Orthorhombic TaNb2 from first principles

This crystal was modelled from TiNb2 (C2/m) by replacing Ti by Ta.

How was it computed?
Our DFT code relaxed the cell in r2SCAN, with our DFT code's soft PAW datasets, plane waves to 500 eV, Gaussian smearing of 0.1 eV. A copy was also relaxed with the hybrid HSE06 (our DFT code) and PBEsol (our DFT code).

Computing times, on virtual CPUs of a shared AMD EPYC server
Method | k-points | One run
r2SCAN (our DFT code) | 12×8×12 | 2.1 min on 1 CPU
PBEsol (our DFT code) | 12×8×12 | 76 s on 1 CPU
r2SCAN+SOC (our DFT code) | 12×8×12 | 2.6 min on 4 CPUs
SCAN+rVV10 (VASP) | 12×8×12 | not given
HISS (our DFT code) | 10×7×10 | 61 s on 8 CPUs
HSE06 (our DFT code) | 10×7×10 | 57 s on 8 CPUs
One run is the wall time to compute the 6-atom cell from scratch, at fixed geometry with those k-points, plus any analysis of its bands, orbitals and charges, which differs between methods.

HSE06 tends to make a metal's bands too wide and its moments too large, so a GGA is often nearer to measurement. The density of states is a broadened average over interpolated bands, and can be 20% or more from the value at the Fermi level itself.

Where are the atoms?
data_TaNb2
_symmetry_space_group_name_H-M 'Cmcm'
_symmetry_Int_Tables_number 63
_cell_length_a 3.308
_cell_length_b 13.964
_cell_length_c 4.685
_cell_angle_alpha 90
_cell_angle_beta 90
_cell_angle_gamma 90
loop_
_atom_site_label
_atom_site_fract_x
_atom_site_fract_y
_atom_site_fract_z
Ta1 0 0.0824 0.75
Nb1 0 0.2487 0.25
Nb2 0 0.584 0.25

What is known of its stability?
At 0 K, r2SCAN finds no imaginary vibration at the zone centre.

What does the calculation predict?
Formation energy (eV/atom): r2SCAN gives 0.000, HSE06 gives 0.000, PBEsol gives −0.003
Volume per atom (Å³): r2SCAN gives 18.03, HSE06 gives 17.94, PBEsol gives 17.57
Bulk modulus (GPa): HSE06 gives 189, PBEsol gives 191
Density of states at E_F (states/eV per atom): r2SCAN gives 1.42, HSE06 gives 1.17, PBEsol gives 1.46
Shear modulus (GPa): PBEsol gives 47
Debye temperature from elasticity (K): PBEsol gives 260

It has no band gap in r2SCAN, and the states at the Fermi level are mainly Nb d and Ta d. It has none in HISS or HSE06 either. The machine-learned potential PET-MAD-S 1.6 disagrees on the shear modulus, giving 20 GPa.